Relaxed structures: W4Ta3Mo9

Biaxial strain was applied to W4Ta3Mo9 in the (110) plane. Positive strain is tensile. The atoms and the rest of the lattice relaxed, so that the only stress is the imposed one.

W4Ta3Mo9 (Pm-3m), +0.8% biaxial strain in the (110) plane, relaxed in r2SCAN (VASP):
{"group": "Cmmm", "cell": {"a": 8.93, "b": 9.071, "c": 6.414}, "sites": [["Mo", "2b", 0, 0.5, 0], ["Mo", "8n", 0, 0.2514, 0.2484], ["Mo", "8o", 0.2487, 0.5, 0.2488], ["Ta", "2a", 0, 0, 0], ["Ta", "4f", 0.25, 0.25, 0.5], ["W", "2c", 0, 0.5, 0.5], ["W", "2d", 0, 0, 0.5], ["W", "4e", 0.25, 0.25, 0]]}

W4Ta3Mo9 (Pm-3m), +0.8% biaxial strain in the (110) plane, relaxed in PBEsol (VASP):
{"group": "Cmmm", "cell": {"a": 8.871, "b": 9.009, "c": 6.37}, "sites": [["Mo", "2b", 0, 0.5, 0], ["Mo", "8n", 0, 0.2513, 0.2485], ["Mo", "8o", 0.2487, 0.5, 0.2489], ["Ta", "2a", 0, 0, 0], ["Ta", "4f", 0.25, 0.25, 0.5], ["W", "2c", 0, 0.5, 0.5], ["W", "2d", 0, 0, 0.5], ["W", "4e", 0.25, 0.25, 0]]}

W4Ta3Mo9 (Pm-3m), +1.6% biaxial strain in the (110) plane, relaxed in r2SCAN (VASP):
{"group": "Cmmm", "cell": {"a": 8.868, "b": 9.143, "c": 6.465}, "sites": [["Mo", "2b", 0, 0.5, 0], ["Mo", "8n", 0, 0.2515, 0.2481], ["Mo", "8o", 0.2487, 0.5, 0.249], ["Ta", "2a", 0, 0, 0], ["Ta", "4f", 0.25, 0.25, 0.5], ["W", "2c", 0, 0.5, 0.5], ["W", "2d", 0, 0, 0.5], ["W", "4e", 0.25, 0.25, 0]]}

W4Ta3Mo9 (Pm-3m), +1.6% biaxial strain in the (110) plane, relaxed in PBEsol (VASP):
{"group": "Cmmm", "cell": {"a": 8.811, "b": 9.08, "c": 6.421}, "sites": [["Mo", "2b", 0, 0.5, 0], ["Mo", "8n", 0, 0.2513, 0.2483], ["Mo", "8o", 0.2487, 0.5, 0.249], ["Ta", "2a", 0, 0, 0], ["Ta", "4f", 0.25, 0.25, 0.5], ["W", "2c", 0, 0.5, 0.5], ["W", "2d", 0, 0, 0.5], ["W", "4e", 0.25, 0.25, 0]]}

W4Ta3Mo9 (Pm-3m), +2.4% biaxial strain in the (110) plane, relaxed in r2SCAN (VASP):
{"group": "Cmmm", "cell": {"a": 8.81, "b": 9.215, "c": 6.516}, "sites": [["Mo", "2b", 0, 0.5, 0], ["Mo", "8n", 0, 0.2515, 0.2478], ["Mo", "8o", 0.2487, 0.5, 0.2491], ["Ta", "2a", 0, 0, 0], ["Ta", "4f", 0.25, 0.25, 0.5], ["W", "2c", 0, 0.5, 0.5], ["W", "2d", 0, 0, 0.5], ["W", "4e", 0.25, 0.25, 0]]}

W4Ta3Mo9 (Pm-3m), +2.4% biaxial strain in the (110) plane, relaxed in PBEsol (VASP):
{"group": "Cmmm", "cell": {"a": 8.752, "b": 9.152, "c": 6.471}, "sites": [["Mo", "2b", 0, 0.5, 0], ["Mo", "8n", 0, 0.2513, 0.2481], ["Mo", "8o", 0.2487, 0.5, 0.2491], ["Ta", "2a", 0, 0, 0], ["Ta", "4f", 0.25, 0.25, 0.5], ["W", "2c", 0, 0.5, 0.5], ["W", "2d", 0, 0, 0.5], ["W", "4e", 0.25, 0.25, 0]]}

W4Ta3Mo9 (Pm-3m), +2.4% biaxial strain in the (110) plane, other dimensions held, relaxed in r2SCAN (VASP):
{"group": "Cmmm", "cell": {"a": 8.999, "b": 9.215, "c": 6.516}, "sites": [["Mo", "2b", 0, 0.5, 0], ["Mo", "8n", 0, 0.2515, 0.2481], ["Mo", "8o", 0.2486, 0.5, 0.2489], ["Ta", "2a", 0, 0, 0], ["Ta", "4f", 0.25, 0.25, 0.5], ["W", "2c", 0, 0.5, 0.5], ["W", "2d", 0, 0, 0.5], ["W", "4e", 0.25, 0.25, 0]]}

W4Ta3Mo9 (Pm-3m), +2.4% biaxial strain in the (110) plane, other dimensions held, relaxed in PBEsol (VASP):
{"group": "Cmmm", "cell": {"a": 8.937, "b": 9.152, "c": 6.471}, "sites": [["Mo", "2b", 0, 0.5, 0], ["Mo", "8n", 0, 0.2514, 0.2483], ["Mo", "8o", 0.2487, 0.5, 0.2489], ["Ta", "2a", 0, 0, 0], ["Ta", "4f", 0.25, 0.25, 0.5], ["W", "2c", 0, 0.5, 0.5], ["W", "2d", 0, 0, 0.5], ["W", "4e", 0.25, 0.25, 0]]}
